Relaxed structures: TiCrN2

In TiCrN2, every Ti atom was replaced by V, Zr or Hf. Each began in the structure of TiCrN2, and the atoms and the lattice relaxed within its symmetry.

HfCrN2 (P4/mmm), held on the lattice of TiCrN2, spin-polarized, relaxed in PBEsol (VASP):
{"group": "P4/mmm", "cell": {"a": 2.941, "c": 4.133}, "sites": [["Cr", "1a", 0, 0, 0], ["Hf", "1d", 0.5, 0.5, 0.5], ["N", "1b", 0, 0, 0.5], ["N", "1c", 0.5, 0.5, 0]]}
